Relaxed structures: SrIr2P2

In SrIr2P2, one Ir atom in 18 (site 2 of 2) was replaced by Ni or Pt. All runs used one cell of 45 atoms, in which the atoms and the lattice relaxed.

SrIr2P2 (P32), relaxed in r2SCAN:
{"group": "P3_2", "cell": {"a": 6.73, "c": 7.108}, "sites": [["Ir", "3a", 0.0003, 0.1301, 0.6665], ["Ir", "3a", 0.4901, 0.49, 0.8335], ["P", "3a", 0.1231, 0.3393, 0.958], ["P", "3a", 0.3392, 0.1232, 0.7089], ["Sr", "3a", 0.0002, 0.6006, 0.6665]]}

SrIr2P2 (P32), relaxed in PBEsol:
{"group": "P3_2", "cell": {"a": 6.695, "c": 7.059}, "sites": [["Ir", "3a", 0.0003, 0.1306, 0.6665], ["Ir", "3a", 0.4868, 0.4868, 0.8335], ["P", "3a", 0.1203, 0.3391, 0.9584], ["P", "3a", 0.339, 0.1206, 0.7085], ["Sr", "3a", 0.0002, 0.6008, 0.6665]]}

SrIr2P2 (P32), relaxed in r2SCAN+rVV10:
{"group": "P3_2", "cell": {"a": 6.706, "c": 7.09}, "sites": [["Ir", "3a", 0.2031, 0.6664, 0.6668], ["Ir", "3a", 0.3333, 0.1553, 0.8332], ["P", "3a", 0.1161, 0.7888, 0.9579], ["P", "3a", 0.4553, 0.4491, 0.0419], ["Sr", "3a", 0.3335, 0.0665, 0.3335]]}

SrIr2P2 (P32), relaxed in HSE06:
{"group": "P3_2", "cell": {"a": 6.698, "c": 7.076}, "sites": [["Ir", "3a", 0, 0.5139, 0.1666], ["Ir", "3a", 0.0001, 0.1294, 0.6667], ["P", "3a", 0.121, 0.3382, 0.9596], ["P", "3a", 0.3383, 0.1209, 0.7071], ["Sr", "3a", 0.4012, 0.4012, 0.3334]]}

Ni substituting for Ir (site 2 of 2) in SrIr2P2 (P32), 1 in 18, relaxed in r2SCAN:
45
Lattice="6.7091 -0.0017 7.0965 -3.3571 5.8207 7.0975 -3.361 -5.8309 7.1041" pbc="T T T"
Ir 0.44 -0.762 2.38
Ir -1.669 -2.854 3.545
P 0.286 -1.972 4.437
Ir -0.88 0.016 4.738
Sr 2.676 -0.022 4.734
P 0.327 1.978 5.014
Ir -1.612 2.874 5.927
P -1.882 0.741 6.805
P 4.855 0.707 6.794
Ir -2.91 -5.083 7.098
Sr -1.37 -2.32 7.097
Ir 0.417 0.766 7.108
P 1.545 -1.254 7.401
P -1.716 4.593 7.448
Ir -3.446 -0.006 8.28
Ir 3.3 -0.005 8.275
P -1.725 -4.621 9.127
P 1.555 1.252 9.165
Sr 1.965 -3.53 9.458
Ir 0.424 -0.761 9.46
Sr -1.362 2.312 9.479
P -1.882 -0.739 9.762
P 4.845 -0.71 9.772
Ir -1.631 -2.886 10.614
Ir 1.704 2.968 10.652
P 0.295 -1.976 11.53
P 3.678 3.838 11.529
Sr -4.046 0.007 11.838
Ir -0.891 -0.001 11.834
Sr 2.668 -0.012 11.831
P 3.647 -3.856 12.137
P 0.302 1.979 12.139
Ir 1.683 -2.989 13.02
Ir -1.671 2.847 13.015
P -1.889 0.697 13.899
Sr -1.396 -2.307 14.206
Ir 0.433 0.752 14.195
Sr 2.062 3.488 14.209
P 1.53 -1.28 14.499
Ni -3.359 -0.006 15.384
P 1.526 1.254 16.261
Sr 2.046 -3.509 16.553
Ir 0.427 -0.774 16.567
P -1.897 -0.719 16.867
Ir -0.884 -0.023 18.927

Ni substituting for Ir (site 2 of 2) in SrIr2P2 (P32), 1 in 18, relaxed in PBEsol:
45
Lattice="6.676 -0.0028 7.0463 -3.3412 5.782 7.0471 -3.3476 -5.7988 7.0578" pbc="T T T"
Ir 0.435 -0.76 2.364
Ir -1.654 -2.816 3.525
P 0.3 -1.963 4.411
Ir -0.882 0.012 4.707
Sr 2.663 -0.027 4.7
P 0.343 1.962 4.973
Ir -1.586 2.841 5.89
P -1.884 0.721 6.76
P 4.82 0.683 6.752
Sr -1.366 -2.308 7.05
Ir -2.901 -5.053 7.052
Ir 0.416 0.764 7.056
P 1.523 -1.265 7.344
P -1.711 4.557 7.397
Ir -3.454 -0.005 8.221
Ir 3.254 -0.009 8.217
P -1.722 -4.589 9.066
P 1.536 1.258 9.106
Sr 1.954 -3.512 9.392
Ir 0.422 -0.761 9.394
Sr -1.353 2.295 9.414
P -1.884 -0.722 9.69
P 4.811 -0.692 9.697
Ir -1.613 -2.855 10.54
Ir 1.707 2.97 10.579
P 0.308 -1.967 11.454
P 3.679 3.812 11.455
Sr 2.651 -0.018 11.748
Sr -4.027 0.004 11.758
Ir -0.893 -0.005 11.753
P 3.644 -3.839 12.051
P 0.317 1.963 12.051
Ir 1.682 -2.997 12.929
Ir -1.655 2.799 12.924
P -1.892 0.668 13.813
Sr -1.389 -2.3 14.109
Ir 0.429 0.746 14.096
Sr 2.058 3.46 14.111
P 1.509 -1.292 14.396
Ni -3.366 -0.012 15.277
P 1.503 1.255 16.155
Sr 2.036 -3.494 16.439
Ir 0.421 -0.78 16.455
P -1.902 -0.703 16.742
Ir -0.89 -0.031 18.797

Ni substituting for Ir (site 2 of 2) in SrIr2P2 (P32), 1 in 18, relaxed in r2SCAN+rVV10:
45
Lattice="6.686 -0.0037 7.0788 -3.3461 5.7964 7.0787 -3.3496 -5.81 7.0882" pbc="T T T"
Ir 0.437 -0.76 2.374
Ir -1.661 -2.833 3.539
P 0.293 -1.968 4.428
Ir -0.879 0.013 4.727
Sr 2.668 -0.024 4.723
P 0.335 1.969 4.998
Ir -1.598 2.854 5.913
P -1.882 0.731 6.789
P 4.831 0.694 6.781
Ir -2.902 -5.065 7.082
Sr -1.368 -2.314 7.08
Ir 0.416 0.763 7.089
P 1.535 -1.26 7.38
P -1.709 4.569 7.429
Ir -3.446 -0.005 8.259
Ir 3.276 -0.01 8.257
P -1.718 -4.599 9.106
P 1.546 1.254 9.144
Sr 1.957 -3.517 9.434
Ir 0.423 -0.76 9.437
Sr -1.356 2.302 9.455
P -1.883 -0.731 9.735
P 4.823 -0.704 9.744
Ir -1.62 -2.867 10.589
Ir 1.703 2.966 10.626
P 0.303 -1.973 11.504
P 3.675 3.818 11.503
Sr -4.03 0.005 11.809
Ir -0.889 -0.005 11.805
Sr 2.66 -0.015 11.801
P 3.642 -3.845 12.107
P 0.31 1.969 12.107
Ir 1.681 -2.991 12.989
Ir -1.66 2.821 12.981
P -1.89 0.684 13.868
Sr -1.392 -2.303 14.172
Ir 0.431 0.747 14.159
Sr 2.057 3.467 14.173
P 1.52 -1.287 14.462
Ni -3.357 -0.007 15.344
P 1.515 1.253 16.224
Sr 2.039 -3.498 16.513
Ir 0.423 -0.777 16.528
P -1.9 -0.712 16.822
Ir -0.885 -0.03 18.881

Ni substituting for Ir (site 2 of 2) in SrIr2P2 (P32), 1 in 18, relaxed in HSE06:
45
Lattice="6.688 -0.0057 7.0575 -3.3592 5.7766 7.0673 -3.365 -5.798 7.0821" pbc="T T T"
Ir 0.4 -0.765 2.377
Ir -1.67 -2.807 3.551
P 0.291 -1.958 4.431
Ir -0.896 0.006 4.723
Sr 2.678 -0.027 4.7
P 0.322 1.952 4.979
Ir -1.607 2.825 5.903
P -1.891 0.718 6.79
P 4.83 0.675 6.775
Ir -2.927 -5.061 7.086
Sr -1.382 -2.326 7.075
Ir 0.405 0.754 7.073
P 1.522 -1.256 7.347
P -1.735 4.548 7.429
Ir 3.248 -0.008 8.241
Ir -3.47 -0.009 8.254
P -1.758 -4.61 9.118
P 1.521 1.247 9.135
Sr 1.962 -3.501 9.406
Ir 0.409 -0.768 9.415
Sr -1.379 2.295 9.438
P -1.889 -0.733 9.71
P 4.803 -0.7 9.716
Ir -1.628 -2.856 10.583
Ir 1.688 2.982 10.599
P 0.301 -1.979 11.491
P 3.667 3.808 11.482
Sr -4.038 -0.011 11.807
Ir -0.885 -0.014 11.776
Sr 2.654 -0.014 11.778
P 3.631 -3.848 12.074
P 0.304 1.956 12.071
Ir -1.664 2.792 12.949
Ir 1.679 -3.007 12.97
P -1.878 0.667 13.832
Sr -1.409 -2.31 14.147
Ir 0.431 0.737 14.123
Sr 2.051 3.444 14.144
P 1.507 -1.288 14.426
Ni -3.388 0.027 15.283
P 1.504 1.245 16.21
Sr 2.013 -3.489 16.483
Ir 0.403 -0.768 16.497
P -1.91 -0.69 16.779
Ir -0.909 -0.036 18.846

Pt substituting for Ir (site 2 of 2) in SrIr2P2 (P32), 1 in 18, relaxed in r2SCAN:
45
Lattice="6.7726 -0.0139 7.1093 -3.3916 5.812 7.103 -3.3853 -5.8287 7.1199" pbc="T T T"
Ir 0.386 -0.765 2.382
Ir -1.674 -2.857 3.561
P 0.292 -1.965 4.436
Sr 2.702 0.004 4.728
Ir -0.9 0.008 4.751
P 0.3 1.983 5.047
Ir -1.672 2.865 5.926
P -1.887 0.726 6.815
P 4.88 0.704 6.808
Ir -2.976 -5.064 7.123
Sr -1.35 -2.334 7.116
Ir 0.421 0.753 7.115
P 1.558 -1.259 7.4
P -1.858 4.567 7.433
Ir -3.443 -0.015 8.296
Ir 3.323 -0.023 8.287
P -1.854 -4.596 9.18
P 1.562 1.221 9.172
Sr 2.063 -3.508 9.472
Ir 0.428 -0.789 9.467
Sr -1.353 2.319 9.484
P -1.882 -0.741 9.777
P 4.862 -0.732 9.798
Ir -1.677 -2.879 10.662
Ir 1.733 2.927 10.665
P 0.304 -2.019 11.533
P 3.694 3.832 11.548
Ir -0.873 -0.035 11.838
Sr -4.067 -0.008 11.869
Sr 2.695 -0.034 11.854
P 0.316 1.952 12.15
P 3.696 -3.844 12.175
Ir 1.703 -2.999 13.038
Ir -1.669 2.861 12.997
P -1.816 0.715 13.864
Sr -1.344 -2.34 14.228
Ir 0.476 0.723 14.216
Sr 2.041 3.468 14.218
P 1.581 -1.294 14.532
Pt -3.372 0.001 15.398
P 1.581 1.226 16.292
Sr 2.03 -3.525 16.606
Ir 0.454 -0.783 16.601
P -1.845 -0.746 16.942
Ir -0.879 -0.012 18.97

Pt substituting for Ir (site 2 of 2) in SrIr2P2 (P32), 1 in 18, relaxed in PBEsol:
45
Lattice="6.7373 -0.0139 7.0625 -3.3738 5.7801 7.0561 -3.3678 -5.7975 7.0733" pbc="T T T"
Ir 0.384 -0.763 2.365
Ir -1.655 -2.823 3.539
P 0.307 -1.955 4.412
Ir -0.899 0.008 4.72
Sr 2.687 0.002 4.698
P 0.317 1.972 5.009
Ir -1.649 2.834 5.887
P -1.885 0.71 6.773
P 4.846 0.685 6.768
Ir -2.96 -5.035 7.078
Sr -1.343 -2.32 7.069
Ir 0.42 0.752 7.068
P 1.539 -1.268 7.348
P -1.855 4.531 7.383
Ir -3.446 -0.015 8.24
Ir 3.281 -0.025 8.233
P -1.851 -4.562 9.122
P 1.544 1.23 9.116
Sr 2.056 -3.489 9.409
Ir 0.428 -0.788 9.404
Sr -1.346 2.304 9.422
P -1.88 -0.722 9.709
P 4.828 -0.713 9.73
Ir -1.655 -2.848 10.589
Ir 1.734 2.93 10.595
P 0.32 -2.008 11.459
P 3.692 3.812 11.475
Sr -4.047 -0.007 11.789
Ir -0.871 -0.037 11.759
Sr 2.679 -0.034 11.776
P 3.693 -3.824 12.094
P 0.331 1.94 12.067
Ir -1.649 2.824 12.913
Ir 1.704 -3.001 12.951
P -1.815 0.691 13.779
Sr -1.335 -2.329 14.134
Ir 0.474 0.722 14.121
Sr 2.033 3.45 14.124
P 1.563 -1.302 14.433
Pt -3.38 0 15.295
P 1.563 1.233 16.187
Sr 2.021 -3.507 16.497
Ir 0.451 -0.782 16.492
P -1.845 -0.726 16.825
Ir -0.878 -0.013 18.845

Pt substituting for Ir (site 2 of 2) in SrIr2P2 (P32), 1 in 18, relaxed in r2SCAN+rVV10:
45
Lattice="6.7468 -0.0096 7.0899 -3.3792 5.7886 7.0876 -3.3796 -5.8084 7.1038" pbc="T T T"
Ir 0.385 -0.763 2.378
Ir -1.668 -2.839 3.556
P 0.296 -1.961 4.429
Ir -0.9 0.008 4.74
Sr 2.693 0.003 4.715
P 0.307 1.978 5.032
Ir -1.658 2.844 5.915
P -1.89 0.716 6.801
P 4.856 0.697 6.792
Ir -2.971 -5.047 7.108
Sr -1.349 -2.33 7.101
Ir 0.416 0.754 7.098
P 1.547 -1.26 7.38
P -1.852 4.542 7.418
Ir -3.447 -0.014 8.277
Ir 3.299 -0.02 8.265
P -1.856 -4.574 9.161
P 1.551 1.227 9.151
Sr 2.051 -3.492 9.447
Ir 0.424 -0.784 9.443
Sr -1.351 2.31 9.461
P -1.884 -0.73 9.751
P 4.837 -0.719 9.77
Ir -1.674 -2.859 10.636
Ir 1.73 2.926 10.64
P 0.305 -2.011 11.504
P 3.689 3.817 11.521
Sr -4.057 -0.012 11.841
Ir -0.875 -0.033 11.808
Sr 2.682 -0.035 11.825
P 3.684 -3.827 12.144
P 0.321 1.947 12.117
Ir 1.694 -2.995 13.004
Ir -1.657 2.841 12.968
P -1.824 0.702 13.832
Sr -1.346 -2.333 14.194
Ir 0.465 0.724 14.182
Sr 2.032 3.455 14.183
P 1.565 -1.295 14.494
Pt -3.375 0.001 15.363
P 1.565 1.232 16.254
Sr 2.013 -3.509 16.565
Ir 0.446 -0.778 16.561
P -1.85 -0.736 16.9
Ir -0.884 -0.013 18.924

Pt substituting for Ir (site 2 of 2) in SrIr2P2 (P32), 1 in 18, relaxed in HSE06:
45
Lattice="6.7404 -0.0006 7.0689 -3.3806 5.7707 7.0784 -3.3978 -5.8018 7.0958" pbc="T T T"
Ir 0.367 -0.763 2.38
Ir -1.684 -2.819 3.57
P 0.289 -1.957 4.432
Ir -0.908 0.003 4.735
Sr 2.698 -0.004 4.696
P 0.306 1.958 5.01
Ir -1.645 2.815 5.916
P -1.896 0.697 6.805
P 4.85 0.691 6.784
Ir -3 -5.049 7.104
Sr -1.362 -2.346 7.093
Ir 0.402 0.752 7.084
P 1.534 -1.248 7.349
P -1.861 4.53 7.408
Ir 3.272 -0.012 8.248
Ir -3.475 -0.014 8.272
P 1.533 1.233 9.145
P -1.89 -4.576 9.169
Sr 2.03 -3.472 9.426
Ir 0.418 -0.774 9.423
Sr -1.365 2.307 9.442
P -1.882 -0.732 9.719
P 4.827 -0.707 9.736
Ir -1.689 -2.846 10.629
Ir 1.729 2.947 10.619
P 0.294 -2.001 11.49
P 3.694 3.814 11.507
Sr -4.062 -0.029 11.828
Ir -0.878 -0.025 11.777
Sr 2.678 -0.034 11.8
P 3.655 -3.831 12.107
P 0.318 1.939 12.075
Ir -1.648 2.813 12.945
Ir 1.683 -2.999 12.989
P -1.84 0.682 13.804
Ir 0.44 0.729 14.15
Sr -1.37 -2.338 14.166
Sr 2.024 3.44 14.155
P 1.539 -1.279 14.455
Pt -3.406 0.015 15.333
P 1.539 1.237 16.237
Sr 1.984 -3.492 16.531
Ir 0.425 -0.765 16.528
P -1.86 -0.718 16.856
Ir -0.905 -0.026 18.89
